Computed properties of CuIn5 (I4/mcm)

The starting structure is a calculated one from the Alexandria database (agm002268596).

Our DFT code relaxed the cell in r2SCAN, with our DFT code's soft PAW datasets, plane waves to 500 eV, Gaussian smearing of 0.1 eV. A copy was also relaxed with PBEsol (our DFT code) and the machine-learned potential PET-OMat-S.

Computing times, on virtual CPUs of a shared AMD EPYC server
Method | k-points | One run
r2SCAN (our DFT code) | 7×7×7 | 93 s on 1 CPU
r2SCAN (VASP) | 7×7×7 | not given
PBEsol (our DFT code) | 7×7×7 | 59 s on 1 CPU
r2SCAN+SOC (our DFT code) | 7×7×7 | 67 s on 4 CPUs
HSE06 (our DFT code) | 7×7×7 | 52 s on 16 CPUs
PET-OMat-S | n/a | under 1 s on 1 CPU
One run is the wall time to compute the 12-atom cell from scratch, at fixed geometry with those k-points, plus any analysis of its bands, orbitals and charges, which differs between methods.

The density of states is a broadened average over interpolated bands, and can be 20% or more from the value at the Fermi level itself.

The crystal is tetragonal (I4/mcm). Its primitive cell in POSCAR format:
CuIn5
1.0
-3.5037 3.5037 5.6993
3.5037 -3.5037 5.6993
3.5037 3.5037 -5.6993
Cu In
2 10
Direct
0.25 0.25 0
0.75 0.75 0
0 0 0
0.5 0.5 0
0.7964 0.2964 0.8085
0.2036 0.7036 0.1915
0.2964 0.4879 0.5
0.7036 0.5121 0.5
0.4879 0.9879 0.1915
0.5121 0.0121 0.8085
0.9879 0.7964 0.5
0.0121 0.2036 0.5

Property | r2SCAN | PBEsol | PET-OMat-S
Formation energy (eV/atom) | 0.016 | 0.039 | 0.037
Volume per atom (Å³) | 23.32 | 22.79 | 24.53
Bulk modulus (GPa) | n/a | 54 | 38
Density of states within 0.4 eV of E_F (states/eV per atom) | 0.35 | 0.37 | n/a
Highest phonon at Γ (cm⁻¹) | n/a | 139 | 125

It has no band gap in r2SCAN, and the states at the Fermi level are mainly In p and In s. It has none in HSE06 either.

At 0 K, PBEsol finds no imaginary vibration at the zone centre.